Ag3Co3SeS5 (Cm)

Ag3Co3SeS5 was built from CuIrS2 (P21/m) by replacing Ir by Co, then replacing Cu by Ag, then replacing 16.7% of the S by Se in an ordered pattern.

Our DFT code relaxed the cell in r2SCAN, with our DFT code's soft PAW datasets, plane waves to 500 eV, Gaussian smearing of 0.02 eV. A copy was also relaxed with the hybrid HSE06 (VASP) and PBEsol (our DFT code).

Computing times, on virtual CPUs of a shared AMD EPYC server
Method | k-points | One run
r2SCAN (our DFT code) | 5×5×4 | 2 min on 1 CPU
PBEsol (our DFT code) | 5×5×4 | 72 s on 1 CPU
r2SCAN+rVV10 (our DFT code) | 5×5×4 | 90 s on 1 CPU
B3PW91 (VASP) | 3×3×2 | not given
HSE06 (VASP) | 3×3×2 | not given
One run is the wall time to compute the 12-atom cell from scratch, at fixed geometry with those k-points, plus any analysis of its bands, orbitals and charges, which differs between methods. Semilocal runs correct the energies, forces and stresses of HSE06 (VASP) for a coarse k-mesh, and a single run's time leaves them out.

The properties listed below are for a state with no moment on Co. The formation energy's elemental references include the S8 molecule. The HSE06 k-mesh is coarse, which can put its gap about 0.1 eV off.

The crystal is monoclinic (Cm). Its primitive cell in fractional coordinates:
a, b, c = 5.852, 5.85, 7.397 Å; α, β, γ = 97.59°, 105.31°, 59.99°
Se 0.0568 0.6667 0.6713
S 0.3864 0 0.6585
S 0.7198 0.3334 0.6585
S 0.2778 0.6667 0.343
S 0.6143 0.9974 0.3345
S 0.9451 0.3359 0.3345
Ag 0.1684 0.6667 0.0145
Ag 0.5006 0.9995 0.997
Ag 0.8335 0.3338 0.997
Co 0.9988 0.0064 0.4971
Co 0.3385 0.3269 0.4971
Co 0.66 0.6667 0.4969

At 0 K, r2SCAN finds no imaginary vibration at the zone centre, though the machine-learned potential MACE-MPA-0+D3(BJ) finds a vibration that is very soft or unstable.

Property | r2SCAN | HSE06 | PBEsol
Band gap (eV) | 0.51 | 1.13 | 0.10
Formation energy (eV/atom) | −0.396 | −0.416 | −0.349
Volume per atom (Å³) | 17.62 | 17.68 | 16.98
Bulk modulus (GPa) | n/a | n/a | 104
Harmonic-mean electron mass (m_e) | 0.415 | n/a | n/a

In r2SCAN the gap is indirect; the valence edge is mainly S p.